Crystal record: MgScIr2Ga2 (P-3m1)

The starting structure is a calculated one from the Alexandria database (agm004744973).

Structure relaxed by r2SCAN in our DFT code. Also run on that structure: HLE17 (VASP). Relaxed separately: PBEsol (our DFT code) and the machine-learned potential PET-OMat-S.

Computing times, on virtual CPUs of a shared AMD EPYC server
Method | k-points | One run
r2SCAN (our DFT code) | 9×9×6 | 37 s on 1 CPU
r2SCAN (VASP) | 9×9×6 | not given
PBEsol (our DFT code) | 9×9×6 | 31 s on 1 CPU
HLE17 (VASP) | 9×9×6 | not given
r2SCAN (our DFT code, second run) | 9×9×6 | 24 s on 1 CPU
HSE06 (our DFT code) | 9×9×6 | 1.7 min on 6 CPUs
HSE12 (our DFT code) | 9×9×6 | 70 s on 6 CPUs
PET-OMat-S | n/a | under 1 s on 1 CPU
One run is the wall time to compute the 6-atom cell from scratch, at fixed geometry with those k-points, plus any analysis of its bands, orbitals and charges, which differs between methods.

HLE17 is the meta-GGA TPSS with its exchange raised by a quarter and its correlation halved, for band gaps. The density of states is a broadened average over interpolated bands, and can be 20% or more from the value at the Fermi level itself.

Property | r2SCAN | PBEsol | PET-OMat-S | HLE17
Formation energy (eV/atom) | −0.684 | −0.615 | −0.614 | n/a
Volume per atom (Å³) | 15.76 | 15.41 | 16.01 | n/a
Bulk modulus (GPa) | n/a | 130 | 119 | n/a
Density of states at E_F (states/eV per atom) | 0.24 | 0.28 | n/a | 0.31
Shear modulus (GPa) | n/a | 63 | 53 | n/a
Debye temperature from elasticity (K) | n/a | 326 | 299 | n/a
Highest phonon at Γ (cm⁻¹) | n/a | 367 | 353 | n/a

It has no band gap in r2SCAN. It has none in HSE06 or HSE12 either.

At 0 K, PBEsol finds no imaginary vibration at the zone centre, though PET-OMat-S finds it unstable, with imaginary vibration in a supercell of 48 atoms (down to 29i cm⁻¹).

{"space_group": "P-3m1 (No. 164)", "abc_angstrom": [4.343, 4.343, 5.787], "angles": [90, 90, 120], "sites": [["Mg", "1b", 0, 0, 0.5], ["Sc", "1a", 0, 0, 0], ["Ga", "2d", 0.6667, 0.3333, 0.2382], ["Ir", "2d", 0.3333, 0.6667, 0.2977]]}